Tetragonal CaIr2Al3 from first principles

CaIr2Al3 was derived from MgRu2Al3 (P4/mmm) by replacing Mg by Ca, then replacing Ru by Ir.

Our DFT code relaxed the cell in r2SCAN, with our DFT code's soft PAW datasets, plane waves to 500 eV, Gaussian smearing of 0.1 eV. That geometry also served for RPA@r2SCAN (VASP). A copy was also relaxed with the hybrid HSE06 (our DFT code) and PBEsol (our DFT code).

Computing times, on virtual CPUs of a shared AMD EPYC server
Method | k-points | One run
r2SCAN (our DFT code) | 12×12×4 | 44 s on 1 CPU
r2SCAN (VASP) | 12×12×4 | not given
PBEsol (our DFT code) | 12×12×4 | 24 s on 1 CPU
r2SCAN+rVV10 (VASP) | 12×12×4 | not given
r2SCAN+SOC (VASP) | 12×12×4 | not given
TM (VASP) | 12×12×4 | not given
HISS (our DFT code) | 10×10×3 | 53 s on 2 CPUs
HSE06 (our DFT code) | 10×10×3 | 51 s on 2 CPUs
RPA@r2SCAN (VASP) | n/a | not given
One run is the wall time to compute the 6-atom cell from scratch, at fixed geometry with those k-points, plus any analysis of its bands, orbitals and charges, which differs between methods. The RPA's time for a cell covers about twenty starts of its program, on the primitive cell and several k-meshes, which count as one run.

The RPA's numerical error is about 5 meV per atom in a crystal with a clear gap and 15 in one without, or at times three times that, so it doesn't resolve smaller differences. HSE06 tends to make a metal's bands too wide and its moments too large, so a GGA is often nearer to measurement. The density of states is a broadened average over interpolated bands, and can be 20% or more from the value at the Fermi level itself.

{"space_group": "P4/mmm (No. 123)", "abc_angstrom": [2.971, 2.971, 11.155], "angles": [90, 90, 90], "sites": [["Ca", "1a", 0, 0, 0], ["Al", "1d", 0.5, 0.5, 0.5], ["Al", "2h", 0.5, 0.5, 0.2235], ["Ir", "2g", 0, 0, 0.3613]]}

Property | r2SCAN | HSE06 | PBEsol | RPA@r2SCAN
Formation energy (eV/atom) | −0.723 | −0.791 | −0.652 | −0.667
Volume per atom (Å³) | 16.41 | 16.37 | 16.22 | n/a
Bulk modulus (GPa) | n/a | 128 | 126 | n/a
Density of states at E_F (states/eV per atom) | 0.24 | 0.18 | 0.26 | n/a
Shear modulus (GPa) | n/a | 92 | 84 | n/a
Debye temperature from elasticity (K) | n/a | 425 | 406 | n/a
Highest phonon at Γ (cm⁻¹) | 415 | 423 | 411 | n/a

It has no band gap in r2SCAN. It has none in HISS or HSE06 either. The machine-learned potential SevenNet-0 disagrees on the shear modulus, giving 28 GPa.

At 0 K, r2SCAN finds no imaginary vibration at the zone centre, though the machine-learned potential SevenNet-0 finds it unstable, with imaginary vibration in a supercell of 24 atoms (down to 48i cm⁻¹).